Computed properties of Zr5Se4 (I4/m)

Zr5Se4 was built from Hf5Te4 (I4/m) by replacing Te by Se, then replacing Hf by Zr.

r2SCAN: meta-GGA DFT (our DFT code), gave the structure
HSE06: hybrid DFT (our DFT code), relaxed for itself
PBEsol: plane-wave DFT (our DFT code), relaxed for itself
SevenNet-l3i5: machine-learned potential, relaxed for itself

Computing times, on virtual CPUs of a shared AMD EPYC server
Method | k-points | One run
r2SCAN (our DFT code) | 9×9×9 | 2.7 min on 1 CPU
PBEsol (our DFT code) | 9×9×9 | 95 s on 1 CPU
TM (VASP) | 9×9×9 | not given
r2SCAN+SOC (our DFT code) | 9×9×9 | 71 s on 8 CPUs
HISS (our DFT code) | 9×9×9 | 78 s on 16 CPUs
HSE06 (our DFT code) | 9×9×9 | 70 s on 16 CPUs
SevenNet-l3i5 | n/a | under 1 s on 1 CPU
One run is the wall time to compute the 9-atom cell from scratch, at fixed geometry with those k-points, plus any analysis of its bands, orbitals and charges, which differs between methods.

HSE06 tends to make a metal's bands too wide and its moments too large, so a GGA is often nearer to measurement. The density of states is a broadened average over interpolated bands, and can be 20% or more from the value at the Fermi level itself.

Property | r2SCAN | HSE06 | PBEsol | SevenNet-l3i5
Formation energy (eV/atom) | −1.289 | −1.281 | −1.226 | −1.181
Volume per atom (Å³) | 22.23 | 21.91 | 21.43 | 22.78
Bulk modulus (GPa) | 84 | n/a | 84 | 69
Density of states at E_F (states/eV per atom) | 0.63 | 0.53 | 0.64 | n/a
Shear modulus (GPa) | 35 | n/a | 40 | 32
Debye temperature from elasticity (K) | 275 | n/a | 292 | 265
Highest phonon at Γ (cm⁻¹) | n/a | n/a | 237 | 206

It has no band gap in r2SCAN, and the states at the Fermi level are mainly Zr d. It has none in HISS or HSE06 either.

At 0 K, PBEsol finds no imaginary vibration at the zone centre.

The crystal is tetragonal, I4/m (No. 87), with a = 10.455 Å, c = 3.662 Å. Its sites are Se 8h (0.0547, 0.2701, 0); Zr 2a (0, 0, 0), 8h (0.3036, 0.3679, 0).